Tetragonal MgIn2S4 from first principles

This crystal was derived from MgIn2Se4 (P-42m) by replacing Se by S.

Method
Our DFT code relaxed the cell in HSE06, with our DFT code's soft PAW datasets, plane waves to 420 eV, Gaussian smearing of 0.02 eV. That geometry also served for the hybrid RS-DDH+SOC (our DFT code). A copy was also relaxed with r2SCAN (our DFT code) and the machine-learned potential PET-MAD-S 1.6.

Computing times, on virtual CPUs of a shared AMD EPYC server
Method | k-points | One run
HSE06 (our DFT code) | 4×4×4 | 74 s on 1 CPU
r2SCAN (our DFT code) | 4×4×4 | 27 s on 1 CPU
LMBJ (VASP) | 4×4×4 | not given
MS2 (GPAW) | 4×4×4 | not given
RS-DDH+SOC (our DFT code) | 2×2×2 | 1.9 min on 1 CPU
PET-MAD-S 1.6 | n/a | under 1 s on 1 CPU
One run is the wall time to compute the 7-atom cell from scratch, at fixed geometry with those k-points, plus any analysis of its bands, orbitals and charges, which differs between methods. One run of RS-DDH+SOC (our DFT code) leaves out the run for its permittivity.

The formation energy's elemental references include the S8 molecule. RS-DDH is a range-separated dielectric-dependent hybrid on PBE, with a quarter of exact exchange within the Thomas-Fermi range and a share 1/ε∞ beyond it. By the cell's electronic permittivity in r2SCAN, 1/ε∞ is 20.7%.

Structure
The crystal is tetragonal (P-42m). Its primitive cell in extended XYZ format, in Å:
7
Lattice="5.5787 0 0 0 5.5787 0 0 0 5.7297" pbc="T T T"
Mg 0 0 0
S 1.442 1.442 1.372
S 1.442 4.136 4.358
S 4.136 4.136 1.372
S 4.136 1.442 4.358
In 2.789 0 2.865
In 0 2.789 2.865

Mg has 4 S at 2.46 Å; In has 4 S at 2.47 Å.

Properties
Band gap (eV): HSE06 gives 2.78, r2SCAN gives 2.21, RS-DDH+SOC gives 3.19
Formation energy (eV/atom): HSE06 gives −0.939, r2SCAN gives −1.025, PET-MAD-S 1.6 gives −1.031
Volume per atom (Å³): HSE06 gives 25.47, r2SCAN gives 25.32, PET-MAD-S 1.6 gives 25.36
Bulk modulus (GPa): PET-MAD-S 1.6 gives 39
Harmonic-mean electron mass (m_e): r2SCAN gives 0.230
Shear modulus (GPa): PET-MAD-S 1.6 gives 19
Debye temperature from elasticity (K): PET-MAD-S 1.6 gives 259

In HSE06 the gap is direct. BLYP in our DFT code disagrees on the volume per atom, giving 27.54 Å³.

Experiment
A sample of this composition has been made, with a cell that fits Fd-3m (quoted by Brik et al., 2014).

Stability
At 0 K, HSE06 finds no imaginary vibration at the zone centre.